Crystal record: C6H10ClNPbS2 (P-1)

This crystal was derived from C6H10INPbS2 (P-1) by replacing I by Cl.

Structure relaxed by HSE06+D3 in the program VASP. Relaxed separately: r2SCAN+D3(BJ) (our DFT code).

Computing times, on virtual CPUs of a shared AMD EPYC server
Method | k-points | One run
HSE06+D3 (VASP) | 4×2×2 | not given
r2SCAN+D3(BJ) (our DFT code) | 5×2×2 | 1.9 min on 1 CPU
r2SCAN+D3(BJ) (VASP) | 5×2×2 | not given
DD-PBE0 (VASP) | 3×1×1 | not given
One run is the wall time to compute the 42-atom cell from scratch, at fixed geometry with those k-points, plus any analysis of its bands, orbitals and charges, which differs between methods. One run of DD-PBE0 (VASP) leaves out the run for its permittivity. Semilocal runs correct the energies, forces and stresses of HSE06+D3 (VASP) for a coarse k-mesh, and a single run's time leaves them out.

Spin-orbit coupling is left out of the properties listed below, though the crystal holds Pb. The formation energy's elemental references include diamond-cubic C and the S8 molecule. HSE06+D3 (VASP): In tests on layered crystals, this functional mostly had a layer's own lattice within 1%, but put the layers 2 to 3% too far apart. The HSE06+D3 k-mesh is coarse, which can put its gap about 0.05 eV off.

Triclinic, P-1 (No. 2), with a = 4.492 Å, b = 10.781 Å, c = 11.383 Å, α = 109.2°, β = 96.1°, γ = 97.3°
H 2i (0.294, 0.6240, 0.2430), 2i (0.002, 0.5591, 0.1124), 2i (0.120, 0.8073, 0.1845), 2i (0.258, 0.2508, 0.8069), 2i (0.727, 0.1312, 0.5904), 2i (0.054, 0.0644, 0.6145), 2i (0.375, 0.2366, 0.5697), 2i (0.058, 0.1798, 0.4498), 2i (0.200, 0.4283, 0.5362), 2i (0.175, 0.6281, 0.4506)
C 2i (0.702, 0.4355, 0.2300), 2i (0.053, 0.6195, 0.2118), 2i (0.021, 0.2417, 0.7656), 2i (0.029, 0.8421, 0.3737), 2i (0.129, 0.2321, 0.5510), 2i (0.064, 0.3732, 0.5821)
N 2i (0.121, 0.4464, 0.7176)
S 2i (0.687, 0.3459, 0.0723), 2i (0.484, 0.3686, 0.3160)
Cl 2i (0.619, 0.0149, 0.1699)
Pb 2i (0.241, 0.1634, 0.0976)

Property | HSE06+D3 | r2SCAN+D3(BJ)
Band gap (eV) | 4.17 | 3.44
Formation energy (eV/atom) | n/a | −0.263
Volume per atom (Å³) | 12.14 | 11.64

In HSE06+D3 the gap is nearly direct. The machine-learned potential PET-OMAD-S+D3(BJ) disagrees on the volume per atom, giving 10.75 Å³.

At 0 K, rVV10 in our DFT code finds no imaginary vibration at the zone centre.